Relaxed structures: Co19PdB8P4

A second Pd atom was put on Co sites at different distances from the first, in Pd-doped Co5B2P. All runs used one cell of 32 atoms, in which the atoms and the lattice relaxed.

Co19PdB8P4 (C2/m), spin-polarized, relaxed in r2SCAN:
{"group": "C2/m", "cell": {"a": 7.695, "b": 9.999, "c": 7.717, "beta": 90.05}, "sites": [["B", "4i", 0.1291, 0.5, 0.7506], ["B", "4i", 0.1307, 0, 0.259], ["B", "4i", 0.2441, 0.5, 0.1305], ["B", "4i", 0.2454, 0, 0.6287], ["Co", "2b", 0, 0.5, 0], ["Co", "2c", 0, 0, 0.5], ["Co", "2d", 0, 0.5, 0.5], ["Co", "8j", 0.0853, 0.363, 0.2514], ["Co", "8j", 0.0871, 0.1472, 0.7438], ["Co", "8j", 0.2449, 0.3541, 0.9085], ["Co", "8j", 0.2496, 0.14, 0.4175], ["P", "4g", 0, 0.2554, 0], ["P", "4h", 0, 0.2514, 0.5], ["Pd", "2a", 0, 0, 0]]}

Co19PdB8P4 (C2/m), spin-polarized, relaxed in PBEsol:
{"group": "C2/m", "cell": {"a": 7.441, "b": 10.39, "c": 7.45, "beta": 90.02}, "sites": [["B", "4i", 0.1244, 0.5, 0.25], ["B", "4i", 0.1308, 0, 0.739], ["B", "4i", 0.2402, 0.5, 0.8694], ["B", "4i", 0.2486, 0, 0.3752], ["Co", "2b", 0, 0.5, 0], ["Co", "2c", 0, 0, 0.5], ["Co", "2d", 0, 0.5, 0.5], ["Co", "8j", 0.0823, 0.1459, 0.26], ["Co", "8j", 0.0829, 0.3586, 0.7522], ["Co", "8j", 0.2416, 0.3543, 0.0866], ["Co", "8j", 0.2467, 0.142, 0.5799], ["P", "4g", 0, 0.2494, 0], ["P", "4h", 0, 0.2558, 0.5], ["Pd", "2a", 0, 0, 0]]}

Co9PdB4P2 (P1), close pair, spin-polarized, relaxed in r2SCAN:
32
Lattice="-2.7053 2.7299 -5.0954 2.7302 -2.6861 -5.0861 -5.4954 -5.4761 0.035" pbc="T T T"
Pd -5.41 -5.436 -10.056
Co -1.868 -0.971 -8.757
Co -3.549 -4.439 -8.628
P -5.38 -5.461 -7.623
P -2.707 -2.695 -7.538
Pd -1.855 0.828 -6.714
Co -1.87 -4.58 -6.591
Co -3.698 -6.339 -6.482
Co -0.868 -1.757 -6.463
Co -4.568 -3.63 -6.425
Co -3.719 -0.99 -6.417
B -2.028 -6.004 -5.073
B -3.363 -4.761 -5.083
B -0.671 -3.399 -5.098
Co -2.679 -2.761 -5.137
B -4.874 -2.041 -5.074
B 0.628 -2.013 -5.06
Co -5.504 -5.412 -4.964
B -6.068 -3.388 -5.009
B -2.086 -0.678 -5.045
B -3.455 0.58 -5.045
Co -4.483 -3.564 -3.705
Co -0.951 -1.824 -3.713
Co -3.698 -0.968 -3.686
Co -3.587 -6.18 -3.633
Co -1.76 -4.471 -3.588
Co -1.926 0.754 -3.53
P -5.494 -5.375 -2.647
P -2.728 -2.718 -2.491
Co -3.646 -4.545 -1.506
Co -1.848 -0.902 -1.442
Co -2.805 -2.728 -0.051

Co9PdB4P2 (P1), close pair, spin-polarized, relaxed in PBEsol:
32
Lattice="-2.6233 2.6775 -5.2269 2.6662 -2.6154 -5.217 -5.3096 -5.3132 0.0566" pbc="T T T"
Pd -5.244 -5.247 -10.36
Co -3.436 -4.267 -8.893
Co -1.744 -0.946 -8.937
P -5.191 -5.285 -7.854
P -2.616 -2.595 -7.713
Pd -1.769 0.827 -6.854
Co -1.734 -4.401 -6.69
Co -0.835 -1.714 -6.665
Co -3.579 -6.131 -6.65
Co -4.397 -3.538 -6.646
Co -3.608 -0.929 -6.593
B -1.954 -5.836 -5.183
Co -0.023 -5.257 -5.212
B -3.3 -4.606 -5.186
B -0.627 -3.288 -5.198
Co -2.606 -2.656 -5.216
B -4.637 -1.964 -5.185
B 0.609 -1.926 -5.205
B -1.989 -0.683 -5.163
B -3.363 0.583 -5.161
Co -5.295 -5.255 -5.107
B -5.834 -3.29 -5.135
Co -0.886 -1.731 -3.761
Co -3.487 -6.04 -3.677
Co -1.679 -4.352 -3.698
Co -4.361 -3.481 -3.709
Co -3.587 -0.915 -3.723
Co -1.796 0.805 -3.691
P -5.311 -5.216 -2.655
P -2.62 -2.64 -2.595
Co -3.51 -4.365 -1.489
Co -1.809 -0.92 -1.499

Co9PdB4P2 (Cmme), middle pair, spin-polarized, relaxed in r2SCAN:
{"group": "Cmme", "cell": {"a": 7.619, "b": 10.171, "c": 7.804}, "sites": [["B", "4g", 0, 0.25, 0.6235], ["B", "4g", 0, 0.25, 0.8555], ["B", "8n", 0.1182, 0.25, 0.2611], ["Co", "4f", 0.25, 0.25, 0.5], ["Co", "8m", 0, 0.098, 0.0987], ["Co", "8m", 0, 0.107, 0.4176], ["Co", "16o", 0.1642, 0.1065, 0.7423], ["P", "4a", 0.25, 0, 0], ["P", "4b", 0.25, 0, 0.5], ["Pd", "4e", 0.25, 0.25, 0]]}

Co9PdB4P2 (Cmme), middle pair, spin-polarized, relaxed in PBEsol:
{"group": "Cmme", "cell": {"a": 7.368, "b": 10.264, "c": 7.751}, "sites": [["B", "4g", 0, 0.25, 0.6195], ["B", "4g", 0, 0.25, 0.8506], ["B", "8n", 0.1213, 0.25, 0.2601], ["Co", "4f", 0.25, 0.25, 0.5], ["Co", "8m", 0, 0.0912, 0.1089], ["Co", "8m", 0, 0.1075, 0.4218], ["Co", "16o", 0.1689, 0.1074, 0.7391], ["P", "4a", 0.25, 0, 0], ["P", "4b", 0.25, 0, 0.5], ["Pd", "4e", 0.25, 0.25, 0]]}

Co9PdB4P2 (C2/m), far pair, spin-polarized, relaxed in r2SCAN:
{"group": "C2/m", "cell": {"a": 7.689, "b": 10.201, "c": 5.437, "beta": 134.99}, "sites": [["B", "4i", 0.1071, 0.5, 0.7357], ["B", "4i", 0.1287, 0, 0.5215], ["Co", "2b", 0, 0.5, 0], ["Co", "8j", 0.1562, 0.3541, 0.4883], ["Co", "8j", 0.1678, 0.1459, 0.8239], ["P", "4g", 0, 0.2523, 0], ["Pd", "2a", 0, 0, 0]]}

Co9PdB4P2 (C2/m), far pair, spin-polarized, relaxed in PBEsol:
{"group": "C2/m", "cell": {"a": 7.499, "b": 10.433, "c": 5.303, "beta": 135.0}, "sites": [["B", "4i", 0.1088, 0.5, 0.7406], ["B", "4i", 0.1318, 0, 0.5229], ["Co", "2b", 0, 0.5, 0], ["Co", "8j", 0.1548, 0.3545, 0.479], ["Co", "8j", 0.1758, 0.1455, 0.8306], ["P", "4g", 0, 0.246, 0], ["Pd", "2a", 0, 0, 0]]}
